Crystal record: TaWRe (Amm2)

This crystal was derived from TaWMo (Amm2; itself made from Mo by substitution) by replacing Mo by Re.

How was it computed?
We optimised the atoms and lattice with plane-wave r2SCAN in VASP, keeping the symmetry. We then ran LDA (GPAW) on the result. For comparison we relaxed it with PBEsol (VASP) and the machine-learned potential MACE-MPA-0.

Computing times, on virtual CPUs of a shared Intel Xeon server
Method | k-points | One run
r2SCAN (VASP) | 12×9×9 | not given
r2SCAN (GPAW) | 12×9×9 | 7.7 min on 8 CPUs
PBEsol (VASP) | 12×9×9 | not given
LDA (GPAW) | 12×9×9 | 3.8 min on 4 CPUs
MS2 (GPAW) | 12×9×9 | 6.4 min on 8 CPUs
MACE-MPA-0 | n/a | under 1 s on 1 CPU
One run is the wall time to compute the 6-atom cell from scratch, at fixed geometry with those k-points, plus any analysis of its bands, orbitals and charges, which differs between methods.

The density of states is a broadened average over interpolated bands, and can be 20% or more from the value at the Fermi level itself.

Where are the atoms?
data_TaWRe
_symmetry_space_group_name_H-M 'Amm2'
_symmetry_Int_Tables_number 38
_cell_length_a 3.179
_cell_length_b 4.492
_cell_length_c 13.558
_cell_angle_alpha 90
_cell_angle_beta 90
_cell_angle_gamma 90
loop_
_atom_site_label
_atom_site_fract_x
_atom_site_fract_y
_atom_site_fract_z
Re1 0.5 0 0.8337
Re2 0 0 0.6687
Ta1 0.5 0 0.5002
Ta2 0.5 0 0.1677
W1 0 0 0.997
W2 0 0 0.3328

What is known of its stability?
At 0 K, MACE-MPA-0 finds no imaginary vibration in a supercell of 24 atoms.

What does the calculation predict?
Property | r2SCAN | PBEsol | MACE-MPA-0 | LDA
Formation energy (eV/atom) | −0.186 | −0.141 | −0.137 | n/a
Volume per atom (Å³) | 16.13 | 15.87 | 16.29 | n/a
Bulk modulus (GPa) | n/a | n/a | 349 | n/a
Density of states at E_F (states/eV per atom) | 0.45 | 0.50 | n/a | 0.52

It has no band gap in r2SCAN, and the states at the Fermi level are mainly Re d and W d.